Relaxed structures: Hf5Si3

The amount of Sc in Hf5Si3 was varied, by putting it in place of one Hf atom (15-fold site) in cells of 48, 32 and 16 atoms. In each cell the atoms and the lattice relaxed.

Hf5Si3 (P63/mcm), relaxed in r2SCAN+SOC:
{"group": "P6_3/mcm", "cell": {"a": 7.853, "c": 5.478}, "sites": [["Hf", "4d", "1/3", "2/3", 0], ["Hf", "6g", 0, 0.2529, 0.25], ["Si", "6g", 0, 0.3906, 0.75]]}

Sc substituting for Hf (15-fold site) in Hf5Si3 (P63/mcm), 3.33% Sc, relaxed in r2SCAN:
48
Lattice="3.931 -6.8111 -5.491 -7.8619 0 -5.491 3.931 6.8111 -5.491" pbc="T T T"
Si -1.535 -2.662 -12.359
Hf -1.98 0 -12.358
Si -1.535 2.662 -12.359
Hf 0.993 -1.723 -12.339
Si 3.067 0 -12.328
Hf 5.883 0 -12.35
Hf 0.993 1.723 -12.339
Si -2.393 -4.152 -9.611
Si 1.533 -2.663 -9.606
Hf -0.996 -1.723 -9.611
Si -3.069 0 -9.61
Hf 1.984 0 -9.599
Si 4.783 0 -9.61
Hf -0.996 1.723 -9.611
Si 1.533 2.663 -9.606
Si -2.393 4.152 -9.611
Hf 0.002 -4.542 -8.231
Hf -3.928 -2.27 -8.239
Hf 3.931 -2.271 -8.237
Hf -3.928 2.27 -8.239
Hf 3.931 2.271 -8.237
Hf 0.002 4.542 -8.231
Si 2.395 -4.152 -6.864
Si -1.535 -2.658 -6.86
Hf 0.996 -1.722 -6.862
Si -4.795 0 -6.888
Hf -1.986 0 -6.865
Si 3.073 0 -6.866
Hf 0.996 1.722 -6.862
Si -1.535 2.658 -6.86
Si 2.395 4.152 -6.864
Hf 0.001 -4.538 -5.488
Hf -3.927 -2.269 -5.494
Hf 3.931 -2.269 -5.493
Hf -3.927 2.269 -5.494
Hf 3.931 2.269 -5.493
Hf 0.001 4.538 -5.488
Hf 2.928 -5.086 -4.119
Si 1.537 -2.658 -4.12
Hf -0.989 -1.718 -4.116
Sc -5.893 0 -4.117
Si -3.064 0 -4.117
Hf 1.992 0 -4.132
Hf -0.989 1.718 -4.116
Si 1.537 2.658 -4.12
Hf 2.928 5.086 -4.119
Hf 0.992 -1.722 -1.389
Hf 0.992 1.722 -1.389

Sc substituting for Hf (15-fold site) in Hf5Si3 (P63/mcm), 3.33% Sc, relaxed in PBEsol:
48
Lattice="3.909 -6.7717 -5.4507 -7.8179 0 -5.4506 3.909 6.7717 -5.4507" pbc="T T T"
Si -1.53 -2.652 -12.267
Hf -1.963 0 -12.266
Hf 5.856 0 -12.26
Si -1.53 2.652 -12.267
Hf 0.983 -1.706 -12.249
Si 3.058 0 -12.24
Hf 0.983 1.706 -12.249
Si -2.377 -4.124 -9.541
Si 1.528 -2.653 -9.536
Hf -0.987 -1.708 -9.54
Si -3.058 0 -9.539
Hf 1.966 0 -9.528
Si 4.75 0 -9.539
Hf -0.987 1.708 -9.54
Si 1.528 2.653 -9.536
Si -2.377 4.124 -9.541
Hf 0.001 -4.516 -8.171
Hf -3.905 -2.258 -8.179
Hf 3.908 -2.258 -8.176
Hf -3.905 2.258 -8.179
Hf 3.908 2.258 -8.176
Hf 0.001 4.516 -8.171
Si 2.378 -4.123 -6.813
Si -1.53 -2.649 -6.81
Hf 0.987 -1.707 -6.812
Si -4.76 0 -6.835
Hf -1.967 0 -6.815
Si 3.062 0 -6.816
Hf 0.987 1.707 -6.812
Si -1.53 2.649 -6.81
Si 2.378 4.123 -6.813
Hf -3.906 -2.256 -5.453
Hf 3.91 -2.256 -5.453
Hf -3.906 2.256 -5.453
Hf 3.91 2.256 -5.453
Hf 0 -4.512 -5.448
Hf 0 4.512 -5.448
Hf 2.915 -5.064 -4.089
Si 1.531 -2.648 -4.089
Hf -0.98 -1.702 -4.086
Sc -5.863 0 -4.087
Si -3.055 0 -4.087
Hf 1.974 0 -4.101
Hf -0.98 1.702 -4.086
Si 1.531 2.648 -4.089
Hf 2.915 5.064 -4.089
Hf 0.983 -1.704 -1.378
Hf 0.983 1.704 -1.378

Sc substituting for Hf (15-fold site) in Hf5Si3 (P63/mcm), 5% Sc, relaxed in r2SCAN:
{"group": "Amm2", "cell": {"a": 10.989, "b": 13.625, "c": 7.861}, "sites": [["Hf", "2a", 0, 0, 0.2528], ["Hf", "4c", 0.2502, 0, 0.7484], ["Hf", "4d", 0, 0.1264, 0.8735], ["Hf", "4e", 0.5, 0.1265, 0.8728], ["Hf", "8f", 0.1248, 0.1666, 0.5], ["Hf", "8f", 0.2483, 0.1265, 0.1263], ["Hf", "8f", 0.3746, 0.1666, 0.5006], ["Sc", "2b", 0.5, 0, 0.2502], ["Si", "2a", 0, 0, 0.6091], ["Si", "2b", 0.5, 0, 0.6095], ["Si", "4c", 0.2483, 0, 0.3905], ["Si", "4d", 0, 0.1953, 0.1954], ["Si", "4e", 0.5, 0.1954, 0.1955], ["Si", "8f", 0.2499, 0.1953, 0.8046]]}

Sc substituting for Hf (15-fold site) in Hf5Si3 (P63/mcm), 5% Sc, relaxed in PBEsol:
{"group": "Amm2", "cell": {"a": 10.907, "b": 13.544, "c": 7.817}, "sites": [["Hf", "2a", 0, 0, 0.2519], ["Hf", "4c", 0.2501, 0, 0.7493], ["Hf", "4d", 0, 0.1259, 0.874], ["Hf", "4e", 0.5, 0.126, 0.8733], ["Hf", "8f", 0.1248, 0.1666, 0.5], ["Hf", "8f", 0.2484, 0.1259, 0.1258], ["Hf", "8f", 0.3747, 0.1667, 0.5005], ["Sc", "2b", 0.5, 0, 0.2497], ["Si", "2a", 0, 0, 0.6083], ["Si", "2b", 0.5, 0, 0.6084], ["Si", "4c", 0.2487, 0, 0.3915], ["Si", "4d", 0, 0.1957, 0.1958], ["Si", "4e", 0.5, 0.1957, 0.1959], ["Si", "8f", 0.2499, 0.1957, 0.8042]]}

Sc substituting for Hf (15-fold site) in Hf5Si3 (P63/mcm), 10% Sc, relaxed in r2SCAN:
16
Lattice="0 0 5.5097 7.8599 0 0 -3.9299 6.815 0" pbc="T T T"
Sc 1.965 0 1.377
Si 4.789 0 1.377
Hf 6.86 1.722 1.377
Si 1.537 2.662 1.377
Si -2.393 4.153 1.377
Hf 2.93 5.093 1.377
Hf 3.935 2.27 2.757
Hf 0.005 4.545 2.757
Si 3.069 0 4.132
Hf 5.893 0 4.132
Hf 0.991 1.721 4.132
Si 6.324 2.66 4.132
Si 2.394 4.155 4.132
Hf 4.921 5.094 4.132
Hf 3.935 2.27 5.508
Hf 0.005 4.545 5.508

Sc substituting for Hf (15-fold site) in Hf5Si3 (P63/mcm), 10% Sc, relaxed in PBEsol:
16
Lattice="0 0 5.4678 7.8158 0 0 -3.9079 6.773 0" pbc="T T T"
Sc 1.95 0 1.367
Si 4.753 0 1.367
Hf 6.825 1.704 1.367
Si 1.532 2.65 1.367
Si -2.376 4.123 1.367
Hf 2.917 5.069 1.367
Hf 3.912 2.257 2.735
Hf 0.004 4.516 2.735
Si 3.061 0 4.101
Hf 5.866 0 4.101
Hf 0.981 1.703 4.101
Si 6.285 2.65 4.101
Si 2.377 4.123 4.101
Hf 4.889 5.07 4.101
Hf 3.912 2.257 5.466
Hf 0.004 4.516 5.466

Sc substituting for Hf (15-fold site) in Hf5Si3 (P63/mcm), 10% Sc, relaxed in r2SCAN+SOC:
16
Lattice="0 0 5.5064 7.8521 0 0 -3.926 6.8099 0" pbc="T T T"
Sc 1.961 0 1.377
Si 4.785 0 1.377
Hf 6.854 1.721 1.377
Si 1.536 2.662 1.377
Si -2.39 4.148 1.377
Hf 2.928 5.089 1.377
Hf 3.931 2.268 2.755
Hf 0.005 4.542 2.755
Si 3.066 0 4.13
Hf 5.888 0 4.13
Hf 0.99 1.72 4.13
Si 6.318 2.658 4.13
Si 2.392 4.152 4.13
Hf 4.916 5.09 4.13
Hf 3.931 2.268 5.504
Hf 0.005 4.542 5.504

Sc substituting for Hf (15-fold site) in Hf5Si3 (P63/mcm), 10% Sc, relaxed in HSE06:
16
Lattice="0 0 5.5224 7.8686 0 0 -3.9343 6.819 0" pbc="T T T"
Sc 1.972 0 1.381
Si 4.788 0 1.381
Hf 6.867 1.721 1.381
Si 1.54 2.664 1.381
Si -2.394 4.155 1.381
Hf 2.933 5.098 1.381
Hf 3.939 2.271 2.763
Hf 0.005 4.548 2.763
Si 3.075 0 4.142
Hf 5.897 0 4.142
Hf 0.993 1.721 4.142
Si 6.33 2.663 4.142
Si 2.396 4.156 4.142
Hf -2.941 5.098 4.142
Hf 3.939 2.271 5.52
Hf 0.005 4.548 5.52
